Computed properties of Mn2Co3Si (P-3m1)

Mn2Co3Si was built from Fe2Co3Ge (P-3m1) by replacing Fe by Mn, then replacing Ge by Si.

Method
r2SCAN: meta-GGA DFT (VASP), gave the structure
PBEsol: plane-wave DFT (VASP), relaxed for itself
MACE-MPA-0: machine-learned potential, relaxed for itself

Computing times, on virtual CPUs of a shared Intel Xeon server
Method | k-points | One run
r2SCAN (VASP) | 11×11×8 | not given
PBEsol (VASP) | 11×11×8 | not given
rMS-RPBEl (VASP) | 11×11×8 | not given
RPA@PBEsol (VASP) | n/a | not given
MACE-MPA-0 | n/a | under 1 s on 1 CPU
PBEsol+DMFT (w2dynamics) | 14×14×10 | 17 min on 8 CPUs
One run is the wall time to compute the 6-atom cell from scratch, at fixed geometry with those k-points, plus any analysis of its bands, orbitals and charges, which differs between methods. The RPA's time for a cell covers about twenty starts of its program, on the primitive cell and several k-meshes, which count as one run. DMFT's k-points and times are for primitive cells, which can have fewer atoms, and one run covers its bands and all the iterations of its loop.

The formation energy's elemental references include antiferromagnetic fcc Mn. The density of states is a broadened average over interpolated bands, and can be 20% or more from the value at the Fermi level itself. Bulk Mn2Co3Si was computed with parallel spins. At its relaxed geometry under PBEsol, one antiparallel start ends about 95 meV per magnetic atom higher, and no other order was tried.

Structure
{"space_group": "P-3m1 (No. 164)", "abc_angstrom": [3.966, 3.966, 4.88], "angles": [90, 90, 120], "sites": [["Mn", "2d", 0.3333, 0.6667, 0.1699], ["Co", "1a", 0, 0, 0], ["Co", "2d", 0.6667, 0.3333, 0.3353], ["Si", "1b", 0, 0, 0.5]]}

Properties
Property | r2SCAN | PBEsol | MACE-MPA-0
Formation energy (eV/atom) | −0.396 | −0.320 | −0.311
Spin moment per atom (μB) | 1.50 | 1.50 | n/a
Volume per atom (Å³) | 11.08 | 10.86 | 11.31
Bulk modulus (GPa) | n/a | n/a | 184
Density of states at E_F (states/eV per atom) | 0.30 | 0.32 | n/a

It has no band gap in r2SCAN, and the states at the Fermi level are mainly Co d and Mn d. Dynamical mean-field theory (PBEsol+DMFT in w2dynamics; U = 7.3 eV and J = 0.88 eV on Co d; U = 6 eV and J = 0.76 eV on Mn d) describes the paramagnet at 600 K. Such results depend on U and J. The paramagnet is a bad metal, in which d electrons of Mn scatter too strongly to form quasiparticles, so it has no mass enhancement. It has unscreened d moments of up to 3.3 μB.

Stability
At 0 K, MACE-MPA-0 finds no imaginary vibration in a supercell of 48 atoms. The RPA's numerical error is about 5 meV per atom in a crystal with a clear gap and 15 in one without (40 in a magnetic metal), or at times three times that, so it doesn't resolve smaller differences. Its formation energies count from magnetic elements whose own energies can be 0.1 to 0.2 eV per atom off. In RPA@PBEsol (VASP), at the r2SCAN geometry and so with some strain energy, this crystal's formation energy from the elements is −0.265 eV/atom.